Computed properties of BaCa8As5P (P1)

BaCa8As5P was modelled from BaSr8As6 (R-3) by replacing Sr by Ca, then replacing 16.7% of the As by P in an ordered pattern.

The DFT code relaxed the cell in PBEsol, with the DFT code's soft PAW datasets, plane waves to 420 eV, Gaussian smearing of 0.02 eV. That geometry also served for the hybrid HSE06. A copy was also relaxed with r2SCAN.

Computing times, on virtual CPUs of a shared Intel Xeon server
Method | k-points | One run
PBEsol | 4×4×4 | 2.7 min on 2 CPUs
r2SCAN | 4×4×4 | 1.7 min on 2 CPUs
HSE06 | 2×2×2 | 84 s on 2 CPUs
One run is the wall time to compute the 15-atom cell from scratch, at fixed geometry with those k-points, plus any analysis of its bands, orbitals and charges, which differs between methods.

The formation energy's elemental references include orthorhombic P.

The crystal is triclinic (P1). Its primitive cell in POSCAR format:
BaCa8As5P
1.0
4.1145 2.3889 7.2842
-4.131 2.3923 7.2923
-0.0053 -4.774 7.286
P As Ca Ba
1 5 8 1
Direct
0.4227 0.742 0.0782
0.5785 0.2633 0.9246
0.7373 0.0772 0.4218
0.2637 0.9218 0.5792
0.0757 0.4215 0.7365
0.9245 0.5782 0.2616
0.6644 0.6686 0.6706
0.3329 0.3341 0.3308
0.5556 0.8812 0.2143
0.4446 0.1138 0.7881
0.8815 0.2156 0.5557
0.1226 0.7836 0.4397
0.2135 0.5541 0.8802
0.7783 0.4481 0.1177
0.0043 0.9968 0.001

At 0 K, PBEsol finds no imaginary vibration at the zone centre.

Band gap (eV): PBEsol gives 1.30, HSE06 gives 2.00, r2SCAN gives 1.79
Formation energy (eV/atom): PBEsol gives −1.138, r2SCAN gives −1.356
Volume per atom (Å³): PBEsol gives 28.70, r2SCAN gives 29.74
Mean static permittivity: PBEsol gives 16.5
Bulk modulus (GPa): r2SCAN gives 40

In PBEsol the gap is indirect; the valence edge is mainly As p.